Relaxed structures: Ti2SiGe

One point defect at a time was put into Ti2SiGe: Ti vacancy (site 1 of 2); Si-on-Ti antisite (site 2 of 2). The perfect cell has 32 atoms. Its lattice was held, and the atoms relaxed.

A neutral Si-on-Ti antisite (site 2 of 2) in Ti2SiGe (Pmmm), 32-atom cell, relaxed in PBE (Quantum ESPRESSO):
{"group": "Fmmm", "cell": {"a": 8.928, "b": 14.648, "c": 15.133}, "sites": [["Ge", "16m", 0, 0.1248, 0.1255], ["Ge", "16m", 0, 0.1261, 0.3744], ["Si", "4b", 0, 0, 0.5], ["Si", "16j", 0.25, 0.25, 0.122], ["Si", "16n", 0.2286, 0, 0.1292], ["Ti", "4a", 0, 0, 0], ["Ti", "8c", 0, 0.25, 0.25], ["Ti", "8h", 0, 0.2423, 0], ["Ti", "8i", 0, 0, 0.2502], ["Ti", "16k", 0.25, 0.1256, 0.25], ["Ti", "16o", 0.2339, 0.1193, 0.5]]}
